Computed properties of CoNiIn12 (I4/mmm)

This crystal was built from NiIn6 (P4/mmm) by replacing 50% of the Ni by Co in an ordered pattern.

We optimised the atoms and lattice with plane-wave r2SCAN in VASP, keeping the symmetry. For comparison we relaxed it with PBEsol (VASP) and the machine-learned potential MACE-MPA-0.

Computing times, on virtual CPUs of a shared AMD EPYC server
Method | k-points | One run
r2SCAN (VASP) | 5×5×5 | not given
r2SCAN (GPAW) | 5×5×5 | 27 min on 8 CPUs
PBEsol (VASP) | 5×5×5 | not given
MACE-MPA-0 | n/a | under 1 s on 1 CPU
PBEsol+DMFT (w2dynamics) | 6×6×6 | not given
One run is the wall time to compute the 14-atom cell from scratch, at fixed geometry with those k-points, plus any analysis of its bands, orbitals and charges, which differs between methods. DMFT's k-points and times are for primitive cells, which can have fewer atoms, and one run covers its bands and all the iterations of its loop.

The properties listed below are for a state with no moment on Co or Ni. The density of states is a broadened average over interpolated bands, and can be 20% or more from the value at the Fermi level itself.

The crystal is tetragonal (I4/mmm). Its primitive cell in POSCAR format:
CoNiIn12
1.0
-4.4839 4.4839 0
-4.4839 -4.4839 0
4.4839 0 8.0685
Co Ni In
1 1 12
Direct
0 0 0
0.5 0.5 0
0.2521 0.2521 0.5042
0.7479 0.7479 0.4958
0.25 0.75 0.5
0.75 0.25 0.5
0.3421 0.8449 0.187
0.8449 0.3421 0.187
0.6579 0.1551 0.813
0.1551 0.6579 0.813
0.8449 0.8449 0.187
0.3421 0.3421 0.187
0.1551 0.1551 0.813
0.6579 0.6579 0.813

Property | Method and value
Formation energy (eV/atom) | r2SCAN gives 0.026, PBEsol gives 0.020, MACE-MPA-0 gives 0.025
Volume per atom (Å³) | r2SCAN gives 23.17, PBEsol gives 22.64, MACE-MPA-0 gives 23.99
Density of states within 0.4 eV of E_F (states/eV per atom) | r2SCAN gives 0.53, PBEsol gives 0.55

It has no band gap in r2SCAN, and the states at the Fermi level are mainly In p and Co d. Dynamical mean-field theory (PBEsol+DMFT in w2dynamics; U = 7.3 eV and J = 0.88 eV on Co d; U = 8.5 eV and J = 0.93 eV on Ni d) describes the paramagnet at 600 K. Such results depend on U and J. The paramagnet is a Fermi liquid. It has a mass enhancement of 1.2 and no large unscreened d moment.

At 0 K, MACE-MPA-0 finds a vibration that is very soft or unstable. In r2SCAN it is unstable against its elements.